Relaxed structures: TiCoAl

In TiCoAl, one Ti atom in 9 was replaced by Zr or Nb. All runs used one cell of 27 atoms, in which the atoms and the lattice relaxed.

TiCoAl (I4mm), relaxed in r2SCAN+SOC:
{"group": "I4mm", "cell": {"a": 2.822, "c": 10.096}, "sites": [["Al", "2a", 0, 0, 0.3525], ["Co", "2a", 0, 0, 0.9966], ["Ti", "2a", 0, 0, 0.6509]]}

Zr substituting for Ti in TiCoAl (I4mm), 1 in 9, relaxed in r2SCAN:
{"group": "I4mm", "cell": {"a": 8.502, "c": 10.183}, "sites": [["Al", "2a", 0, 0, 0.3148], ["Al", "8c", 0.1681, 0.1681, 0.8111], ["Al", "8d", 0, 0.334, 0.3143], ["Co", "2a", 0, 0, 0.6692], ["Co", "8c", 0.1692, 0.1692, 0.1741], ["Co", "8d", 0, 0.3342, 0.6687], ["Ti", "8c", 0.1677, 0.1677, 0.5158], ["Ti", "8d", 0, 0.3361, 0.0174], ["Zr", "2a", 0, 0, 0.0106]]}

Zr substituting for Ti in TiCoAl (I4mm), 1 in 9, relaxed in PBEsol:
{"group": "I4mm", "cell": {"a": 8.488, "c": 10.099}, "sites": [["Al", "2a", 0, 0, 0.3153], ["Al", "8c", 0.168, 0.168, 0.8115], ["Al", "8d", 0, 0.334, 0.3147], ["Co", "2a", 0, 0, 0.668], ["Co", "8c", 0.1692, 0.1692, 0.1731], ["Co", "8d", 0, 0.3341, 0.6675], ["Ti", "8c", 0.1676, 0.1676, 0.5163], ["Ti", "8d", 0, 0.3358, 0.0182], ["Zr", "2a", 0, 0, 0.0112]]}

Zr substituting for Ti in TiCoAl (I4mm), 1 in 9, relaxed in r2SCAN+SOC:
{"group": "I4mm", "cell": {"a": 8.498, "c": 10.192}, "sites": [["Al", "2a", 0, 0, 0.3146], ["Al", "8c", 0.1681, 0.1681, 0.8111], ["Al", "8d", 0, 0.334, 0.3142], ["Co", "2a", 0, 0, 0.6693], ["Co", "8c", 0.1692, 0.1692, 0.1741], ["Co", "8d", 0, 0.3341, 0.6687], ["Ti", "8c", 0.1677, 0.1677, 0.5159], ["Ti", "8d", 0, 0.3362, 0.0173], ["Zr", "2a", 0, 0, 0.0106]]}

Nb substituting for Ti in TiCoAl (I4mm), 1 in 9, relaxed in r2SCAN:
{"group": "I4mm", "cell": {"a": 8.483, "c": 10.104}, "sites": [["Al", "2a", 0, 0, 0.3135], ["Al", "8c", 0.167, 0.167, 0.8131], ["Al", "8d", 0, 0.3347, 0.3154], ["Co", "2a", 0, 0, 0.6706], ["Co", "8c", 0.1679, 0.1679, 0.1727], ["Co", "8d", 0, 0.3342, 0.6678], ["Nb", "2a", 0, 0, 0.0054], ["Ti", "8c", 0.1662, 0.1662, 0.5149], ["Ti", "8d", 0, 0.3302, 0.0187]]}

Nb substituting for Ti in TiCoAl (I4mm), 1 in 9, relaxed in PBEsol:
{"group": "I4mm", "cell": {"a": 8.473, "c": 10.016}, "sites": [["Al", "2a", 0, 0, 0.3142], ["Al", "8c", 0.167, 0.167, 0.8136], ["Al", "8d", 0, 0.3346, 0.3158], ["Co", "2a", 0, 0, 0.6694], ["Co", "8c", 0.1678, 0.1678, 0.1715], ["Co", "8d", 0, 0.3342, 0.6669], ["Nb", "2a", 0, 0, 0.0067], ["Ti", "8c", 0.1664, 0.1664, 0.5158], ["Ti", "8d", 0, 0.3306, 0.0189]]}

Nb substituting for Ti in TiCoAl (I4mm), 1 in 9, relaxed in r2SCAN+SOC:
{"group": "I4mm", "cell": {"a": 8.485, "c": 10.102}, "sites": [["Al", "2a", 0, 0, 0.3136], ["Al", "8c", 0.1669, 0.1669, 0.8131], ["Al", "8d", 0, 0.3348, 0.3153], ["Co", "2a", 0, 0, 0.6705], ["Co", "8c", 0.1679, 0.1679, 0.1728], ["Co", "8d", 0, 0.3342, 0.6677], ["Nb", "2a", 0, 0, 0.0055], ["Ti", "8c", 0.1662, 0.1662, 0.515], ["Ti", "8d", 0, 0.3302, 0.0187]]}
